Pt10PbGe (P-1)

Pt10PbGe was modelled from Ni5Ge (C2/m) by replacing Ni by Pt, then replacing 50% of the Ge by Si in an ordered pattern, then replacing Si by Pb.

How was it computed?
Structure relaxed by r2SCAN in our DFT code. Relaxed separately: the hybrid HSE06 (our DFT code), PBEsol (our DFT code) and the machine-learned potential MACE-MPA-0.

Computing times, on virtual CPUs of a shared AMD EPYC server
Method | k-points | One run
r2SCAN (our DFT code) | 7×6×5 | 1.9 min on 2 CPUs
PBEsol (our DFT code) | 7×6×5 | 2 min on 1 CPU
r2SCAN+rVV10 (VASP) | 7×6×5 | not given
HSE06 (our DFT code) | 7×6×5 | 99 s on 12 CPUs
HSE12 (our DFT code) | 7×6×5 | 1.7 min on 12 CPUs
MACE-MPA-0 | n/a | under 1 s on 1 CPU
One run is the wall time to compute the 12-atom cell from scratch, at fixed geometry with those k-points, plus any analysis of its bands, orbitals and charges, which differs between methods.

HSE06 tends to make a metal's bands too wide and its moments too large, so a GGA is often nearer to measurement. The density of states is a broadened average over interpolated bands, and can be 20% or more from the value at the Fermi level itself.

What does the calculation predict?
Property | Method and value
Formation energy (eV/atom) | r2SCAN gives −0.077, HSE06 gives −0.171, PBEsol gives −0.068, MACE-MPA-0 gives −0.074
Volume per atom (Å³) | r2SCAN gives 16.07, HSE06 gives 15.85, PBEsol gives 15.76, MACE-MPA-0 gives 16.44
Bulk modulus (GPa) | PBEsol gives 223, MACE-MPA-0 gives 187
Density of states within 0.4 eV of E_F (states/eV per atom) | r2SCAN gives 0.72, HSE06 gives 0.56, PBEsol gives 0.77
Highest phonon at Γ (cm⁻¹) | r2SCAN gives 208, PBEsol gives 212, MACE-MPA-0 gives 214

It has no band gap in r2SCAN, and the states at the Fermi level are mainly Pt d. It has none in HSE06 or HSE12 either.

What is known of its stability?
At 0 K, r2SCAN finds no imaginary vibration at the zone centre.

Where are the atoms?
The crystal is triclinic, P-1 (No. 2), with a = 4.779 Å, b = 5.461 Å, c = 7.709 Å, α = 95.9°, β = 99.9°, γ = 100.7°. Its sites are Pt 2i (0.265, 0.240, 0.227), 2i (0.583, 0.278, 0.575), 2i (0.125, 0.738, 0.083), 2i (0.309, 0.032, 0.842), 2i (0.167, 0.517, 0.691); Pb 1b (0, 0, 1/2); Ge 1e (1/2, 1/2, 0).